Crystal record: Hf4Ni4Si5Ge3 (Cm)

This crystal was modelled from ZrNiSi2 (Cmcm) by replacing Zr by Hf, then replacing 37.5% of the Si by Ge in an ordered pattern.

Method
Structure relaxed by PBEsol in a DFT program. Relaxed separately: the hybrid HSE06 and the machine-learned potential PET-OMat-S.

Computing times, on virtual CPUs of a shared AMD EPYC server
Method | k-points | One run
PBEsol | 6×6×4 | 2.9 min on 1 CPU
r2SCAN | 6×6×4 | 2.5 min on 1 CPU
HSE06 | 6×6×4 | 2.8 min on 8 CPUs
PET-OMat-S | n/a | under 1 s on 1 CPU
One run is the wall time to compute the 16-atom cell from scratch, at fixed geometry with those k-points, plus any analysis of its bands, orbitals and charges, which differs between methods.

PBEsol: This metal's shear constants change too much with the k-mesh or smearing to give. The properties listed below are for a state with no moment on Ni. HSE06 tends to make a metal's bands too wide and its moments too large, so a GGA is often nearer to measurement. The density of states is a broadened average over interpolated bands, and can be 20% or more from the value at the Fermi level itself.

Structure
The crystal is monoclinic (Cm). Its primitive cell in fractional coordinates:
a, b, c = 5.302, 5.302, 8.547 Å; α, β, γ = 98.3°, 81.7°, 85.91°
Si 0.3558 0.8942 0.0763
Si 0.1492 0.6097 0.9221
Si 0.6403 0.1008 0.9221
Si 0.5017 0.2474 0.4915
Si 0.0026 0.7483 0.4915
Ge 0.8559 0.3941 0.0752
Ge 0.999 0.251 0.51
Ge 0.4961 0.7539 0.5095
Ni 0.2914 0.9586 0.334
Ni 0.79 0.46 0.3407
Ni 0.2088 0.5412 0.6646
Ni 0.7088 0.0412 0.6646
Hf 0.1732 0.0768 0.8128
Hf 0.6707 0.5793 0.8129
Hf 0.3283 0.4217 0.1861
Hf 0.8283 0.9217 0.1861

Properties
Formation energy (eV/atom): PBEsol gives −0.606, HSE06 gives −0.584, PET-OMat-S gives −0.523
Volume per atom (Å³): PBEsol gives 14.64, HSE06 gives 14.76, PET-OMat-S gives 15.05
Bulk modulus (GPa): PBEsol gives 162, PET-OMat-S gives 149
Density of states within 0.4 eV of E_F (states/eV per atom): PBEsol gives 0.27, HSE06 gives 0.21

It has no band gap in PBEsol. It has none in HSE06 either.

Stability
At 0 K, PBEsol finds no imaginary vibration at the zone centre. Its PBEsol energy of mixing from HfNiSi2 and HfNiGe2 in the Cmcm structure is +18 meV/atom.